Magnetic moments of Sr2Mn7F18 (P-1)

The starting structure is that of Ba2Ni7F18 (P-1), with Ni replaced by Mn, and Ba replaced by Sr.

Method
VASP relaxed the atoms and the lattice in PBE+U, with PBE PAW potentials (F, Mn_pv, Sr_sv), a 520 eV cutoff, Gaussian smearing of 0.05 eV, U = 3.9 eV on Mn d and 4×3×3 k-points along the computed cell's own vectors. r2SCAN was run once at that geometry, with no U, from the same starting spins. The spins are collinear and spin–orbit coupling is left out, so no moment has an orbital part. An atom's moment is the part within a sphere round it, so the atoms' moments needn't add up to the cell's. In a test, such moments on V to Ni lay typically 0.2 to 0.4 μB from measured ordered moments. In a test, a search of spin orders like the one below ended with antiparallel spins for three in four known antiferromagnets, and with parallel ones for seven in eight ferromagnets.

Computing times, on virtual CPUs of a shared Intel Xeon server
Method | k-points | Work | Runs | Total CPU time
PBE+U (VASP) | 4×3×3 | 1 cell of 27 atoms, relaxed | 6 | 5.5 h
r2SCAN (VASP) | 4×3×3 | 1 cell of 27 atoms, fixed geometry | 1 | 1.8 h
A total includes any relaxation, mostly from another method's geometry, and further runs for band edges, spin states, other properties or references, whose cells and meshes can differ.

The PBE+U formation energy is against the pure elements, each relaxed by the same method but with no U on Mn. It includes the fitted corrections of Wang et al. (2021) that the Materials Project uses: −0.462 eV for each F and −1.668 eV for each Mn. In a test on known compounds, such values lay typically 0.05 eV per atom from measured enthalpies, and over 0.18 in one case of ten. It doesn't show whether the crystal is stable against other compounds.

Structure
The crystal is triclinic (P-1). Its 27-atom cell in extended XYZ format, in Å:
27
Lattice="7.117 0.139 -0.1756 -3.0987 6.9694 0.1438 -0.6204 -0.8396 7.7916" pbc="T T T"
F 0.025 2.797 7.806
F 3.373 3.472 -0.046
F 2.661 -0.133 6.242
F 0.737 6.402 1.518
F 4.165 2.048 5.175
F -0.767 4.221 2.585
F 1.566 1.102 0.878
F 1.832 5.167 6.882
F -0.334 0.323 5.923
F 2.003 3.329 2.445
F 1.395 2.94 5.315
F -2.15 4.473 7.24
F 5.548 1.796 0.52
F 1.593 6.387 4.36
F 1.805 -0.118 3.399
F 4.297 4.78 4.455
F -0.899 1.489 3.305
F 3.732 5.946 1.837
Mn 1.285 1.351 6.765
Mn 2.113 4.918 0.995
Mn 0.08 2.471 1.737
Mn 3.318 3.798 6.022
Mn 4.728 0.347 6.344
Mn -1.33 5.922 1.416
Mn -0.31 -0.42 3.896
Sr 3.722 1.512 2.731
Sr -0.324 4.757 5.029

Spin moments in μB, in the same order of atoms:
PBE+U: 0.06 0.06 0.00 0.00 0.00 0.00 0.02 0.02 −0.02 0.04 0.04 0.00 0.00 −0.03 −0.03 0.00 0.00 −0.02 4.67 4.67 4.67 4.67 −4.67 −4.67 −4.67 0.00 0.00
r2SCAN: 0.08 0.08 0.00 0.00 0.00 0.00 0.02 0.02 −0.02 0.05 0.05 0.00 0.00 −0.04 −0.04 0.00 0.00 −0.02 4.62 4.62 4.61 4.61 −4.61 −4.61 −4.61 0.00 0.00

Results
Property | Method and value
Net spin moment of the 27-atom cell | PBE+U gives 5.00 μB, r2SCAN gives 5.00 μB
Formation energy | PBE+U gives −3.207 eV/atom
Volume | PBE+U gives 14.42 Å³ per atom

In PBE+U the state given has antiparallel spins that don't cancel, and a gap at the computed k-points. Its spins started with sizes of 5 μB on Mn. The crystal was first relaxed from a start with parallel spins, and two other patterns of signs were then tried at that geometry. The lower lay 11 meV per atom of Mn below the first state, so it was relaxed in its turn and is the one given. The first had parallel spins, with a net moment of 35.00 μB for this cell. An order that wasn't tried may lie lower. The relaxation kept the symmetry of the atoms and their starting spins. Any distortions of under 0.02 Å were then averaged out.